Trigonal In2Ga2AlN5 from first principles

This crystal was built from Sc2Ga2AlN5 (R-3m; itself made from ScN by substitution) by replacing Sc by In.

The geometry is from PBEsol (VASP, 520 eV cutoff) under symmetry constraints. Single-point runs followed with LAK (VASP) and LDA (ABINIT). Values from the machine-learned potential MACE-MPA-0 follow a separate relaxation.

Computing times, on virtual CPUs of a shared server
Method | k-points | One run
PBEsol (VASP) | 9×9×9 | not given
LDA (ABINIT) | 9×9×9 | 20 min on 12 CPUs
LAK (VASP) | 9×9×9 | not given
MACE-MPA-0 | n/a | under 1 s on 1 CPU
One run is the wall time to compute the 10-atom cell from scratch, at fixed geometry with those k-points, plus any analysis of its bands, orbitals and charges, which differs between methods.

Band gap (eV): PBEsol gives 0.90, LAK gives 1.96, LDA gives 0.78
Formation energy (eV/atom): PBEsol gives −0.215, MACE-MPA-0 gives −0.093
Volume per atom (Å³): PBEsol gives 10.44, MACE-MPA-0 gives 10.73
Bulk modulus (GPa): MACE-MPA-0 gives 200
Harmonic-mean electron mass (m_e): PBEsol gives 0.259

In PBEsol the gap is indirect; the valence edge is mainly N p; the conduction edge is mainly Ga s and In s.

At 0 K, MACE-MPA-0 finds no imaginary vibration in a supercell of 40 atoms.

data_In2Ga2AlN5
_symmetry_space_group_name_H-M 'R-3m'
_symmetry_Int_Tables_number 166
_cell_length_a 3.082
_cell_length_b 3.082
_cell_length_c 38.075
_cell_angle_alpha 90
_cell_angle_beta 90
_cell_angle_gamma 120
loop_
_atom_site_label
_atom_site_fract_x
_atom_site_fract_y
_atom_site_fract_z
N1 0 0 0.3958
N2 0 0 0.1956
N3 0 0 0
Al1 0 0 0.5
In1 0 0 0.0999
Ga1 0 0 0.3016

Al has 6 N at 2.09 Å; In has 6 N at 2.28 to 2.29 Å; Ga has 6 N at 2.13 to 2.15 Å.